Monoclinic Mg2HgZnSe3S from first principles

Mg2HgZnSe3S was modelled from Mg2HgZnSe4 (I-42m) by replacing 25% of the Se by S in an ordered pattern.

PBEsol: plane-wave DFT (VASP), gave the structure
HSE06: hybrid DFT (VASP), relaxed for itself
PET-OMat-S: machine-learned potential, relaxed for itself

Computing times, on virtual CPUs of a shared AMD EPYC server
Method | k-points | One run
PBEsol (VASP) | 6×6×6 | 7.1 min on 1 CPU
HSEsol (VASP) | 3×3×3 | 4.2 min on 16 CPUs
HSE06 (VASP) | 3×3×3 | 3.8 min on 16 CPUs
PET-OMat-S | n/a | under 1 s on 1 CPU
One run is the wall time to compute the 8-atom cell from scratch, at fixed geometry with those k-points, plus any analysis of its bands, orbitals and charges, which differs between methods. Semilocal runs correct the energies, forces and stresses of HSEsol (VASP) and HSE06 (VASP) for a coarse k-mesh, and a single run's time leaves them out.

Spin-orbit coupling is left out of the properties listed below, though the crystal holds Hg. The formation energy's elemental references include the S8 molecule. The HSE06 k-mesh is coarse, which can put its gap about 0.05 eV off.

The crystal is monoclinic (Cm). Its primitive cell in JSON:
{"lattice_angstrom": [[-2.9207, 2.9207, 5.7639], [2.9375, -2.9375, 5.781], [2.9317, 2.9485, -5.7724]], "species": ["Mg", "Mg", "Zn", "S", "Se", "Se", "Se", "Hg"], "fractional": [[0.2465, 0.7427, 0.4815], [0.765, 0.2612, 0.5185], [0.4867, 0.5032, 0.0], [0.1405, 0.6109, 0.0], [0.392, 0.391, 0.5345], [0.6073, 0.1398, 0.0], [0.8575, 0.8565, 0.4655], [0.0044, 0.9948, 0.0]]}

Property | Method and value
Band gap (eV) | PBEsol gives 1.20, HSE06 gives 2.22
Formation energy (eV/atom) | PBEsol gives −0.844, HSE06 gives −1.008, PET-OMat-S gives −0.863
Volume per atom (Å³) | PBEsol gives 24.86, HSE06 gives 25.27, PET-OMat-S gives 25.96
Bulk modulus (GPa) | PBEsol gives 55, PET-OMat-S gives 49

In PBEsol the gap is direct; the valence edge is mainly Se p.

At 0 K, PBEsol finds no imaginary vibration at the zone centre.